Cubic MgEu4Rh from first principles

The starting structure is that of Ho4RhCd (F-43m), with Ho replaced by Eu, and Cd replaced by Mg.

VASP relaxed the atoms and the lattice in PBE+U, with PBE PAW potentials (Mg, Rh_pv, Eu), a 520 eV cutoff, Gaussian smearing of 0.1 eV, U = 6 eV on Eu f and 3×3×3 k-points along the computed cell's own vectors. The spins are collinear and spin–orbit coupling is left out, so no moment has an orbital part. An atom's moment is the part within a sphere round it, so the atoms' moments needn't add up to the cell's.

Computing times, on virtual CPUs of a shared server
Method | k-points | Work | Runs | Total CPU time
PBE+U (VASP) | 3×3×3 | 1 cell of 24 atoms, relaxed | 3 | 20 h
A total includes any relaxation, mostly from another method's geometry, and further runs for band edges, spin states, other properties or references, whose cells and meshes can differ.

The PBE+U formation energy is against the pure elements, each relaxed by the same method, and has no fitted corrections. In a test on known compounds, such values lay typically 0.05 eV per atom from measured enthalpies, and over 0.18 in one case of ten. It doesn't show whether the crystal is stable against other compounds.

Net spin moment of the 24-atom cell: PBE+U gives 116.26 μB
Formation energy: PBE+U gives −0.210 eV/atom
Volume: PBE+U gives 33.92 Å³ per atom

In PBE+U the state given has parallel spins, and no gap or one of under 0.1 eV. Its spins started with sizes of 7 μB on Eu. The crystal was relaxed from a start with parallel spins. No other order was tried, so the true one is left open. The relaxation kept the symmetry of the atoms and their starting spins. Any distortions of under 0.02 Å were then averaged out.

The crystal is cubic (F-43m). Its 24-atom cell in fractional coordinates:
a, b, c = 10.48, 10.48, 10.48 Å; α, β, γ = 60°, 60°, 60°
Mg 0.6739 0.9783 0.6739
Mg 0.6739 0.6739 0.6739
Mg 0.9783 0.6739 0.6739
Mg 0.6739 0.6739 0.9783
Rh 0.1127 0.6619 0.1127
Rh 0.1127 0.1127 0.6619
Rh 0.1127 0.1127 0.1127
Rh 0.6619 0.1127 0.1127
Eu 0.3023 0.3023 0.6977
Eu 0.6977 0.6977 0.3023
Eu 0.0597 0.0597 0.4403
Eu 0.9078 0.9078 0.2765
Eu 0.0597 0.4403 0.0597
Eu 0.2765 0.9078 0.9078
Eu 0.9078 0.9078 0.9078
Eu 0.4403 0.0597 0.0597
Eu 0.9078 0.2765 0.9078
Eu 0.4403 0.0597 0.4403
Eu 0.0597 0.4403 0.4403
Eu 0.6977 0.3023 0.3023
Eu 0.3023 0.6977 0.3023
Eu 0.6977 0.3023 0.6977
Eu 0.3023 0.6977 0.6977
Eu 0.4403 0.4403 0.0597

Spin moments in μB, in the same order of atoms:
PBE+U: 0.00 0.00 0.00 0.00 −0.23 −0.23 −0.23 −0.23 6.82 6.82 6.78 6.76 6.78 6.76 6.76 6.78 6.76 6.78 6.78 6.82 6.82 6.82 6.82 6.78